Relaxed structures: Zr4Pt4SnGeSi2

A uniaxial stress strained Zr4Pt4SnGeSi2 along [001]. Positive strain is tensile. Indices refer to the conventional cell of the ordered crystal (Pm). The atoms and the rest of the lattice relaxed, so that the only stress is the imposed one.

Zr4Pt4SnGeSi2 (Pm), -2.4% uniaxial strain along [001], relaxed in HSE06:
{"group": "Pm", "cell": {"a": 7.384, "b": 4.399, "c": 7.572, "beta": 108.6}, "sites": [["Ge", "1b", 0.2478, 0.5, 0.2482], ["Pt", "1a", 0.1182, 0, 0.3687], ["Pt", "1a", 0.6331, 0, 0.877], ["Pt", "1b", 0.1151, 0.5, 0.8766], ["Pt", "1b", 0.6275, 0.5, 0.3753], ["Si", "1a", 0.7496, 0, 0.2486], ["Si", "1b", 0.7504, 0.5, 0.7512], ["Sn", "1a", 0.2481, 0, 0.7486], ["Zr", "1a", 0.0002, 0, 0.0041], ["Zr", "1a", 0.5058, 0, 0.4994], ["Zr", "1b", 0.5066, 0.5, 0.0051], ["Zr", "1b", 0.9976, 0.5, 0.4972]]}

Zr4Pt4SnGeSi2 (Pm), -2.4% uniaxial strain along [001], relaxed in PBEsol:
{"group": "Pm", "cell": {"a": 7.363, "b": 4.387, "c": 7.551, "beta": 108.59}, "sites": [["Ge", "1b", 0.2481, 0.5, 0.2484], ["Pt", "1a", 0.1179, 0, 0.3684], ["Pt", "1a", 0.6336, 0, 0.8771], ["Pt", "1b", 0.1146, 0.5, 0.8766], ["Pt", "1b", 0.6277, 0.5, 0.3755], ["Si", "1a", 0.7493, 0, 0.2485], ["Si", "1b", 0.7498, 0.5, 0.7508], ["Sn", "1a", 0.2483, 0, 0.7485], ["Zr", "1a", 0.0006, 0, 0.0043], ["Zr", "1a", 0.5057, 0, 0.4994], ["Zr", "1b", 0.5065, 0.5, 0.0051], ["Zr", "1b", 0.9981, 0.5, 0.4975]]}

Zr4Pt4SnGeSi2 (Pm), -2.4% uniaxial strain along [001], relaxed in r2SCAN:
{"group": "Pm", "cell": {"a": 7.408, "b": 4.413, "c": 7.597, "beta": 108.61}, "sites": [["Ge", "1b", 0.2479, 0.5, 0.2481], ["Pt", "1a", 0.1177, 0, 0.3686], ["Pt", "1a", 0.6333, 0, 0.877], ["Pt", "1b", 0.1146, 0.5, 0.8763], ["Pt", "1b", 0.6277, 0.5, 0.3755], ["Si", "1a", 0.7497, 0, 0.2486], ["Si", "1b", 0.7505, 0.5, 0.7514], ["Sn", "1a", 0.2482, 0, 0.7487], ["Zr", "1a", 0.0003, 0, 0.0042], ["Zr", "1a", 0.5057, 0, 0.4993], ["Zr", "1b", 0.5066, 0.5, 0.0052], ["Zr", "1b", 0.9977, 0.5, 0.4971]]}

Zr4Pt4SnGeSi2 (Pm), -1.2% uniaxial strain along [001], relaxed in HSE06:
{"group": "Pm", "cell": {"a": 7.475, "b": 4.381, "c": 7.566, "beta": 109.04}, "sites": [["Ge", "1b", 0.2486, 0.5, 0.2487], ["Pt", "1a", 0.1183, 0, 0.3686], ["Pt", "1a", 0.6334, 0, 0.8773], ["Pt", "1b", 0.1153, 0.5, 0.8766], ["Pt", "1b", 0.6282, 0.5, 0.376], ["Si", "1a", 0.7504, 0, 0.2489], ["Si", "1b", 0.751, 0.5, 0.7514], ["Sn", "1a", 0.2495, 0, 0.7496], ["Zr", "1a", 0.5043, 0, 0.4987], ["Zr", "1a", 0.9988, 0, 0.0028], ["Zr", "1b", 0.5058, 0.5, 0.0048], ["Zr", "1b", 0.9963, 0.5, 0.4964]]}

Zr4Pt4SnGeSi2 (Pm), -1.2% uniaxial strain along [001], relaxed in PBEsol:
{"group": "Pm", "cell": {"a": 7.454, "b": 4.369, "c": 7.544, "beta": 109.04}, "sites": [["Ge", "1b", 0.249, 0.5, 0.2489], ["Pt", "1a", 0.118, 0, 0.3683], ["Pt", "1a", 0.6339, 0, 0.8774], ["Pt", "1b", 0.1148, 0.5, 0.8766], ["Pt", "1b", 0.6284, 0.5, 0.3762], ["Si", "1a", 0.7501, 0, 0.2489], ["Si", "1b", 0.7504, 0.5, 0.7511], ["Sn", "1a", 0.2498, 0, 0.7496], ["Zr", "1a", 0.5041, 0, 0.4987], ["Zr", "1a", 0.9991, 0, 0.0029], ["Zr", "1b", 0.5056, 0.5, 0.0048], ["Zr", "1b", 0.9967, 0.5, 0.4966]]}

Zr4Pt4SnGeSi2 (Pm), -1.2% uniaxial strain along [001], relaxed in r2SCAN:
{"group": "Pm", "cell": {"a": 7.499, "b": 4.395, "c": 7.59, "beta": 109.04}, "sites": [["Ge", "1b", 0.2487, 0.5, 0.2486], ["Pt", "1a", 0.1179, 0, 0.3686], ["Pt", "1a", 0.6336, 0, 0.8773], ["Pt", "1b", 0.1148, 0.5, 0.8763], ["Pt", "1b", 0.6285, 0.5, 0.3762], ["Si", "1a", 0.7504, 0, 0.2489], ["Si", "1b", 0.751, 0.5, 0.7516], ["Sn", "1a", 0.2497, 0, 0.7497], ["Zr", "1a", 0.5042, 0, 0.4986], ["Zr", "1a", 0.9989, 0, 0.0029], ["Zr", "1b", 0.5058, 0.5, 0.0049], ["Zr", "1b", 0.9964, 0.5, 0.4963]]}

Zr4Pt4SnGeSi2 (Pm), +1.2% uniaxial strain along [001], relaxed in HSE06:
{"group": "Pm", "cell": {"a": 7.559, "b": 4.346, "c": 7.657, "beta": 109.89}, "sites": [["Ge", "1b", 0.7506, 0.5, 0.7502], ["Pt", "1a", 0.1221, 0, 0.3659], ["Pt", "1a", 0.6314, 0, 0.8812], ["Pt", "1b", 0.1234, 0.5, 0.8843], ["Pt", "1b", 0.6226, 0.5, 0.3703], ["Si", "1a", 0.7506, 0, 0.2484], ["Si", "1b", 0.2484, 0.5, 0.2483], ["Sn", "1a", 0.2488, 0, 0.748], ["Zr", "1a", 0.5025, 0, 0.4982], ["Zr", "1a", 0.9994, 0, 0.0038], ["Zr", "1b", 0.5049, 0.5, 0.0059], ["Zr", "1b", 0.9954, 0.5, 0.4954]]}

Zr4Pt4SnGeSi2 (Pm), +1.2% uniaxial strain along [001], relaxed in PBEsol:
{"group": "Pm", "cell": {"a": 7.536, "b": 4.332, "c": 7.635, "beta": 109.89}, "sites": [["Ge", "1b", 0.7502, 0.5, 0.7497], ["Pt", "1a", 0.122, 0, 0.3654], ["Pt", "1a", 0.6316, 0, 0.8815], ["Pt", "1b", 0.1233, 0.5, 0.8848], ["Pt", "1b", 0.6224, 0.5, 0.37], ["Si", "1a", 0.7506, 0, 0.2486], ["Si", "1b", 0.2486, 0.5, 0.2486], ["Sn", "1a", 0.2487, 0, 0.7476], ["Zr", "1a", 0.5026, 0, 0.4986], ["Zr", "1a", 0.9994, 0, 0.0036], ["Zr", "1b", 0.5048, 0.5, 0.0057], ["Zr", "1b", 0.9956, 0.5, 0.4958]]}

Zr4Pt4SnGeSi2 (Pm), +1.2% uniaxial strain along [001], relaxed in r2SCAN:
{"group": "Pm", "cell": {"a": 7.582, "b": 4.359, "c": 7.681, "beta": 109.88}, "sites": [["Ge", "1b", 0.7506, 0.5, 0.7502], ["Pt", "1a", 0.1221, 0, 0.3657], ["Pt", "1a", 0.6313, 0, 0.8816], ["Pt", "1b", 0.1236, 0.5, 0.8848], ["Pt", "1b", 0.6223, 0.5, 0.3698], ["Si", "1a", 0.7507, 0, 0.2484], ["Si", "1b", 0.2483, 0.5, 0.2483], ["Sn", "1a", 0.2486, 0, 0.7478], ["Zr", "1a", 0.5027, 0, 0.4984], ["Zr", "1a", 0.9993, 0, 0.0037], ["Zr", "1b", 0.505, 0.5, 0.0059], ["Zr", "1b", 0.9954, 0.5, 0.4955]]}

Zr4Pt4SnGeSi2 (Pm), +2.4% uniaxial strain along [001], relaxed in HSE06:
{"group": "Pm", "cell": {"a": 7.559, "b": 4.328, "c": 7.747, "beta": 110.3}, "sites": [["Ge", "1b", 0.7503, 0.5, 0.7499], ["Pt", "1a", 0.1218, 0, 0.3655], ["Pt", "1a", 0.6313, 0, 0.8809], ["Pt", "1b", 0.1233, 0.5, 0.8841], ["Pt", "1b", 0.6219, 0.5, 0.3694], ["Si", "1a", 0.7505, 0, 0.2481], ["Si", "1b", 0.2484, 0.5, 0.2481], ["Sn", "1a", 0.2481, 0, 0.747], ["Zr", "1a", 0.0004, 0, 0.005], ["Zr", "1a", 0.503, 0, 0.4993], ["Zr", "1b", 0.5055, 0.5, 0.0069], ["Zr", "1b", 0.9955, 0.5, 0.4958]]}

Zr4Pt4SnGeSi2 (Pm), +2.4% uniaxial strain along [001], relaxed in PBEsol:
{"group": "Pm", "cell": {"a": 7.535, "b": 4.313, "c": 7.725, "beta": 110.31}, "sites": [["Ge", "1b", 0.75, 0.5, 0.7493], ["Pt", "1a", 0.1217, 0, 0.3651], ["Pt", "1a", 0.6316, 0, 0.8812], ["Pt", "1b", 0.1233, 0.5, 0.8846], ["Pt", "1b", 0.6217, 0.5, 0.3691], ["Si", "1a", 0.7504, 0, 0.2481], ["Si", "1b", 0.2486, 0.5, 0.2484], ["Sn", "1a", 0.248, 0, 0.7465], ["Zr", "1a", 0.0005, 0, 0.0049], ["Zr", "1a", 0.5032, 0, 0.4998], ["Zr", "1b", 0.5054, 0.5, 0.0068], ["Zr", "1b", 0.9957, 0.5, 0.4963]]}

Zr4Pt4SnGeSi2 (Pm), +2.4% uniaxial strain along [001], relaxed in r2SCAN:
{"group": "Pm", "cell": {"a": 7.58, "b": 4.341, "c": 7.772, "beta": 110.29}, "sites": [["Ge", "1b", 0.7504, 0.5, 0.7499], ["Pt", "1a", 0.1218, 0, 0.3652], ["Pt", "1a", 0.6312, 0, 0.8812], ["Pt", "1b", 0.1235, 0.5, 0.8846], ["Pt", "1b", 0.6216, 0.5, 0.3689], ["Si", "1a", 0.7507, 0, 0.2481], ["Si", "1b", 0.2484, 0.5, 0.2481], ["Sn", "1a", 0.2479, 0, 0.7468], ["Zr", "1a", 0.0003, 0, 0.0049], ["Zr", "1a", 0.5032, 0, 0.4995], ["Zr", "1b", 0.5055, 0.5, 0.0069], ["Zr", "1b", 0.9954, 0.5, 0.4959]]}

Zr4Pt4SnGeSi2 (Pm), +2.4% uniaxial strain along [001], other dimensions held, relaxed in HSE06:
{"group": "Pm", "cell": {"a": 7.582, "b": 4.364, "c": 7.747, "beta": 109.9}, "sites": [["Ge", "1b", 0.7506, 0.5, 0.7503], ["Pt", "1a", 0.1219, 0, 0.3658], ["Pt", "1a", 0.6312, 0, 0.881], ["Pt", "1b", 0.1234, 0.5, 0.8843], ["Pt", "1b", 0.6221, 0.5, 0.3695], ["Si", "1a", 0.7506, 0, 0.2481], ["Si", "1b", 0.2482, 0.5, 0.248], ["Sn", "1a", 0.2482, 0, 0.7474], ["Zr", "1a", 0.0001, 0, 0.0048], ["Zr", "1a", 0.5029, 0, 0.4987], ["Zr", "1b", 0.5053, 0.5, 0.0066], ["Zr", "1b", 0.9955, 0.5, 0.4956]]}

Zr4Pt4SnGeSi2 (Pm), +2.4% uniaxial strain along [001], other dimensions held, relaxed in PBEsol:
{"group": "Pm", "cell": {"a": 7.559, "b": 4.35, "c": 7.725, "beta": 109.9}, "sites": [["Ge", "1b", 0.7502, 0.5, 0.7497], ["Pt", "1a", 0.1218, 0, 0.3653], ["Pt", "1a", 0.6315, 0, 0.8813], ["Pt", "1b", 0.1234, 0.5, 0.8848], ["Pt", "1b", 0.6219, 0.5, 0.3692], ["Si", "1a", 0.7505, 0, 0.2482], ["Si", "1b", 0.2484, 0.5, 0.2483], ["Sn", "1a", 0.2481, 0, 0.747], ["Zr", "1a", 0.0001, 0, 0.0047], ["Zr", "1a", 0.5031, 0, 0.4991], ["Zr", "1b", 0.5053, 0.5, 0.0064], ["Zr", "1b", 0.9957, 0.5, 0.4961]]}

Zr4Pt4SnGeSi2 (Pm), +2.4% uniaxial strain along [001], other dimensions held, relaxed in r2SCAN:
{"group": "Pm", "cell": {"a": 7.606, "b": 4.377, "c": 7.772, "beta": 109.9}, "sites": [["Ge", "1b", 0.7506, 0.5, 0.7503], ["Pt", "1a", 0.1218, 0, 0.3655], ["Pt", "1a", 0.6312, 0, 0.8814], ["Pt", "1b", 0.1236, 0.5, 0.8848], ["Pt", "1b", 0.6219, 0.5, 0.369], ["Si", "1a", 0.7507, 0, 0.2481], ["Si", "1b", 0.2482, 0.5, 0.248], ["Sn", "1a", 0.2481, 0, 0.7473], ["Zr", "1a", 0.5031, 0, 0.4988], ["Zr", "1a", 0, 0, 0.0047], ["Zr", "1b", 0.5054, 0.5, 0.0065], ["Zr", "1b", 0.9954, 0.5, 0.4957]]}
